Relaxed structures: YLuCl6

Sheets with different numbers of (001) layers were taken from layered YLuCl6, stacked as in the bulk. Indices refer to the conventional cell of the ordered crystal (C2). Each sheet stands free in vacuum, and its atoms and in-plane lattice relaxed.

A sheet of YLuCl6 (C2), 1 layer, relaxed in PBE+D3(BJ):
8
Lattice="6.7676 -0.0108 0 -3.3744 5.8663 0 0 0 15.9806" pbc="T T F"
Cl 2.891 0.788 6.513
Cl -0.754 2.964 6.513
Cl 2.953 5.032 6.513
Y 5.077 0.969 7.99
Lu -1.684 4.887 7.99
Cl 0.496 0.792 9.468
Cl 4.147 2.956 9.468
Cl 0.447 5.036 9.468

A sheet of YLuCl6 (C2), 2 layers, relaxed in PBE+D3(BJ):
16
Lattice="6.7582 -0.0046 0 -3.3644 5.8612 0 0 0 21.9492" pbc="T T F"
Cl 2.888 0.794 6.509
Cl -0.743 2.959 6.51
Cl 2.958 5.045 6.495
Y 5.074 0.973 7.988
Lu -1.678 4.885 7.979
Cl 4.104 2.961 9.43
Cl 0.466 5.003 9.438
Cl 0.5 0.793 9.466
Cl 4.917 1.018 12.511
Cl 1.829 3.086 12.484
Cl -1.625 4.743 12.52
Lu 3.954 2.937 13.97
Y 0.582 4.89 13.961
Cl 3.016 1.015 15.441
Cl -0.668 3.088 15.439
Cl 2.756 4.696 15.454

A sheet of YLuCl6 (C2), 3 layers, relaxed in PBE+D3(BJ):
24
Lattice="6.7558 -0.0029 0 -3.3617 5.86 0 0 0 27.9179" pbc="T T F"
Cl 2.887 0.796 6.515
Cl -0.74 2.959 6.516
Cl 2.959 5.046 6.501
Y 5.073 0.976 7.995
Lu -1.675 4.885 7.986
Cl 4.103 2.964 9.435
Cl 0.469 5.003 9.444
Cl 0.501 0.794 9.472
Cl 4.92 1.017 12.508
Cl 1.832 3.097 12.469
Cl -1.621 4.744 12.516
Lu 3.951 2.94 13.959
Y 0.586 4.89 13.959
Cl 2.977 1.017 15.402
Cl -0.655 3.059 15.41
Cl 2.761 4.7 15.449
Cl 0.703 1.143 18.446
Cl 4.006 2.797 18.483
Cl 0.43 4.935 18.474
Lu 2.828 0.994 19.932
Y -0.543 2.947 19.923
Cl 4.964 1.141 21.401
Cl 1.63 2.753 21.417
Cl -1.474 4.932 21.403

A sheet of YLuCl6 (C2), 4 layers, relaxed in PBE+D3(BJ):
32
Lattice="6.7546 -0.0022 0 -3.3604 5.8593 0 0 0 33.8866" pbc="T T F"
Cl 2.886 0.796 6.52
Cl -0.739 2.958 6.521
Cl 2.959 5.046 6.506
Y 5.071 0.976 7.999
Lu -1.674 4.884 7.99
Cl 4.102 2.964 9.44
Cl 0.47 5.003 9.448
Cl 0.501 0.794 9.477
Cl 4.92 1.018 12.514
Cl 1.832 3.098 12.475
Cl -1.62 4.745 12.522
Lu 3.952 2.941 13.964
Y 0.587 4.89 13.964
Cl 2.976 1.018 15.407
Cl -0.653 3.059 15.414
Cl 2.762 4.701 15.454
Cl 0.706 1.154 18.433
Cl 4.008 2.799 18.48
Cl 0.433 4.934 18.472
Lu 2.825 0.997 19.922
Y -0.539 2.947 19.922
Cl 4.975 1.113 21.373
Cl 1.635 2.758 21.412
Cl -1.511 4.934 21.365
Cl 2.88 0.855 24.446
Cl -0.695 2.992 24.438
Cl 2.972 5.058 24.409
Y 5.087 1.002 25.887
Lu -1.658 4.911 25.896
Cl 0.505 0.811 27.381
Cl 4.156 2.988 27.367
Cl 0.478 5.058 27.365
